Relaxed structures: CoPtNi6Si8

Biaxial strain was applied to CoPtNi6Si8 in the (001) plane. Positive strain is tensile. Indices refer to the conventional cell of the ordered crystal (Pm). The atoms and the rest of the lattice relaxed, so that the only stress is the imposed one.

CoPtNi6Si8 (Pm), relaxed in r2SCAN (VASP):
{"group": "Pm", "cell": {"a": 5.677, "b": 3.366, "c": 10.269, "beta": 90.23}, "sites": [["Co", "1a", 0.3047, 0, 0.7577], ["Ni", "1a", 0.1924, 0, 0.0037], ["Ni", "1a", 0.1961, 0, 0.5024], ["Ni", "1a", 0.3115, 0, 0.2504], ["Ni", "1b", 0.6894, 0.5, 0.7525], ["Ni", "1b", 0.69, 0.5, 0.2422], ["Ni", "1b", 0.807, 0.5, 0.995], ["Pt", "1b", 0.8124, 0.5, 0.4997], ["Si", "1a", 0.5644, 0, 0.5984], ["Si", "1a", 0.5832, 0, 0.0883], ["Si", "1a", 0.9213, 0, 0.8406], ["Si", "1a", 0.9281, 0, 0.3302], ["Si", "1b", 0.0838, 0.5, 0.1551], ["Si", "1b", 0.0947, 0.5, 0.6717], ["Si", "1b", 0.4082, 0.5, 0.4032], ["Si", "1b", 0.4128, 0.5, 0.9088]]}

CoPtNi6Si8 (Pm), -1% biaxial strain in the (001) plane, relaxed in r2SCAN (VASP):
{"group": "Pm", "cell": {"a": 5.617, "b": 3.333, "c": 10.375, "beta": 90.24}, "sites": [["Co", "1a", 0.3066, 0, 0.7583], ["Ni", "1a", 0.1906, 0, 0.0037], ["Ni", "1a", 0.1951, 0, 0.5024], ["Ni", "1a", 0.3131, 0, 0.2499], ["Ni", "1b", 0.6883, 0.5, 0.7522], ["Ni", "1b", 0.6886, 0.5, 0.2423], ["Ni", "1b", 0.8088, 0.5, 0.9949], ["Pt", "1b", 0.8132, 0.5, 0.4995], ["Si", "1a", 0.5634, 0, 0.5985], ["Si", "1a", 0.5832, 0, 0.0879], ["Si", "1a", 0.9216, 0, 0.8402], ["Si", "1a", 0.9284, 0, 0.3303], ["Si", "1b", 0.0835, 0.5, 0.1553], ["Si", "1b", 0.0939, 0.5, 0.6719], ["Si", "1b", 0.408, 0.5, 0.4036], ["Si", "1b", 0.4136, 0.5, 0.9091]]}

CoPtNi6Si8 (Pm), -1% biaxial strain in the (001) plane, relaxed in PBEsol (VASP):
{"group": "Pm", "cell": {"a": 5.574, "b": 3.337, "c": 10.371, "beta": 90.23}, "sites": [["Co", "1a", 0.3081, 0, 0.7594], ["Ni", "1a", 0.1888, 0, 0.0044], ["Ni", "1a", 0.1929, 0, 0.5034], ["Ni", "1a", 0.315, 0, 0.2505], ["Ni", "1b", 0.6868, 0.5, 0.2418], ["Ni", "1b", 0.687, 0.5, 0.7512], ["Ni", "1b", 0.8109, 0.5, 0.9942], ["Pt", "1b", 0.8145, 0.5, 0.4986], ["Si", "1a", 0.5649, 0, 0.5986], ["Si", "1a", 0.586, 0, 0.0878], ["Si", "1a", 0.919, 0, 0.8401], ["Si", "1a", 0.9259, 0, 0.3302], ["Si", "1b", 0.0864, 0.5, 0.1553], ["Si", "1b", 0.097, 0.5, 0.6712], ["Si", "1b", 0.4054, 0.5, 0.404], ["Si", "1b", 0.4113, 0.5, 0.909]]}

CoPtNi6Si8 (Pm), -2% biaxial strain in the (001) plane, relaxed in r2SCAN (VASP):
{"group": "Pm", "cell": {"a": 5.561, "b": 3.3, "c": 10.5, "beta": 90.23}, "sites": [["Co", "1a", 0.3085, 0, 0.759], ["Ni", "1a", 0.1889, 0, 0.0037], ["Ni", "1a", 0.1945, 0, 0.5022], ["Ni", "1a", 0.3146, 0, 0.2493], ["Ni", "1b", 0.6871, 0.5, 0.7518], ["Ni", "1b", 0.6874, 0.5, 0.2425], ["Ni", "1b", 0.8104, 0.5, 0.9951], ["Pt", "1b", 0.8143, 0.5, 0.4992], ["Si", "1a", 0.562, 0, 0.5986], ["Si", "1a", 0.583, 0, 0.0877], ["Si", "1a", 0.922, 0, 0.84], ["Si", "1a", 0.9287, 0, 0.3304], ["Si", "1b", 0.0829, 0.5, 0.1555], ["Si", "1b", 0.0928, 0.5, 0.672], ["Si", "1b", 0.4081, 0.5, 0.4038], ["Si", "1b", 0.4147, 0.5, 0.9092]]}

CoPtNi6Si8 (Pm), -2% biaxial strain in the (001) plane, relaxed in PBEsol (VASP):
{"group": "Pm", "cell": {"a": 5.518, "b": 3.303, "c": 10.498, "beta": 90.23}, "sites": [["Co", "1a", 0.3098, 0, 0.7601], ["Ni", "1a", 0.1874, 0, 0.0045], ["Ni", "1a", 0.1924, 0, 0.5033], ["Ni", "1a", 0.3162, 0, 0.25], ["Ni", "1b", 0.6858, 0.5, 0.2419], ["Ni", "1b", 0.686, 0.5, 0.7508], ["Ni", "1b", 0.8124, 0.5, 0.9943], ["Pt", "1b", 0.8153, 0.5, 0.4983], ["Si", "1a", 0.5636, 0, 0.5988], ["Si", "1a", 0.5858, 0, 0.0876], ["Si", "1a", 0.9195, 0, 0.84], ["Si", "1a", 0.9264, 0, 0.3304], ["Si", "1b", 0.0855, 0.5, 0.1555], ["Si", "1b", 0.0958, 0.5, 0.6713], ["Si", "1b", 0.4055, 0.5, 0.4041], ["Si", "1b", 0.4126, 0.5, 0.9091]]}

CoPtNi6Si8 (Pm), -3% biaxial strain in the (001) plane, relaxed in r2SCAN (VASP):
{"group": "Pm", "cell": {"a": 5.504, "b": 3.266, "c": 10.617, "beta": 90.23}, "sites": [["Co", "1a", 0.3102, 0, 0.7598], ["Ni", "1a", 0.1873, 0, 0.0038], ["Ni", "1a", 0.1943, 0, 0.502], ["Ni", "1a", 0.3157, 0, 0.2488], ["Ni", "1b", 0.6861, 0.5, 0.2426], ["Ni", "1b", 0.6863, 0.5, 0.7515], ["Ni", "1b", 0.8118, 0.5, 0.9952], ["Pt", "1b", 0.8152, 0.5, 0.499], ["Si", "1a", 0.5608, 0, 0.5989], ["Si", "1a", 0.5826, 0, 0.0874], ["Si", "1a", 0.9224, 0, 0.8397], ["Si", "1a", 0.9291, 0, 0.3305], ["Si", "1b", 0.082, 0.5, 0.1557], ["Si", "1b", 0.0921, 0.5, 0.6721], ["Si", "1b", 0.4083, 0.5, 0.4039], ["Si", "1b", 0.4157, 0.5, 0.9093]]}

CoPtNi6Si8 (Pm), -3% biaxial strain in the (001) plane, relaxed in PBEsol (VASP):
{"group": "Pm", "cell": {"a": 5.461, "b": 3.27, "c": 10.624, "beta": 90.22}, "sites": [["Co", "1a", 0.3114, 0, 0.7609], ["Ni", "1a", 0.186, 0, 0.0045], ["Ni", "1a", 0.1923, 0, 0.5032], ["Ni", "1a", 0.3172, 0, 0.2495], ["Ni", "1b", 0.6848, 0.5, 0.2419], ["Ni", "1b", 0.6852, 0.5, 0.7505], ["Ni", "1b", 0.8137, 0.5, 0.9944], ["Pt", "1b", 0.816, 0.5, 0.4981], ["Si", "1a", 0.5624, 0, 0.5992], ["Si", "1a", 0.5853, 0, 0.0875], ["Si", "1a", 0.9199, 0, 0.8398], ["Si", "1a", 0.9269, 0, 0.3307], ["Si", "1b", 0.0846, 0.5, 0.1556], ["Si", "1b", 0.0948, 0.5, 0.6713], ["Si", "1b", 0.4057, 0.5, 0.404], ["Si", "1b", 0.4137, 0.5, 0.9091]]}

CoPtNi6Si8 (Pm), -3% biaxial strain in the (001) plane, other dimensions held, relaxed in r2SCAN (VASP):
{"group": "Pm", "cell": {"a": 5.504, "b": 3.266, "c": 10.271, "beta": 90.23}, "sites": [["Co", "1a", 0.3091, 0, 0.7601], ["Ni", "1a", 0.1879, 0, 0.0047], ["Ni", "1a", 0.1927, 0, 0.5034], ["Ni", "1a", 0.3164, 0, 0.2503], ["Ni", "1b", 0.6862, 0.5, 0.7512], ["Ni", "1b", 0.6863, 0.5, 0.2415], ["Ni", "1b", 0.812, 0.5, 0.9942], ["Pt", "1b", 0.8147, 0.5, 0.4982], ["Si", "1a", 0.5619, 0, 0.5982], ["Si", "1a", 0.5844, 0, 0.0868], ["Si", "1a", 0.9206, 0, 0.8395], ["Si", "1a", 0.9283, 0, 0.3286], ["Si", "1b", 0.0847, 0.5, 0.1561], ["Si", "1b", 0.0944, 0.5, 0.6725], ["Si", "1b", 0.4065, 0.5, 0.4044], ["Si", "1b", 0.4138, 0.5, 0.9105]]}

CoPtNi6Si8 (Pm), -3% biaxial strain in the (001) plane, other dimensions held, relaxed in PBEsol (VASP):
{"group": "Pm", "cell": {"a": 5.461, "b": 3.27, "c": 10.257, "beta": 90.23}, "sites": [["Co", "1a", 0.3106, 0, 0.7611], ["Ni", "1a", 0.1864, 0, 0.0053], ["Ni", "1a", 0.1907, 0, 0.5044], ["Ni", "1a", 0.318, 0, 0.2509], ["Ni", "1b", 0.6848, 0.5, 0.241], ["Ni", "1b", 0.6851, 0.5, 0.7502], ["Ni", "1b", 0.8139, 0.5, 0.9935], ["Pt", "1b", 0.8157, 0.5, 0.4973], ["Si", "1a", 0.5634, 0, 0.5982], ["Si", "1a", 0.587, 0, 0.0866], ["Si", "1a", 0.9181, 0, 0.8393], ["Si", "1a", 0.926, 0, 0.3285], ["Si", "1b", 0.0874, 0.5, 0.1562], ["Si", "1b", 0.0973, 0.5, 0.672], ["Si", "1b", 0.4038, 0.5, 0.4048], ["Si", "1b", 0.4118, 0.5, 0.9105]]}
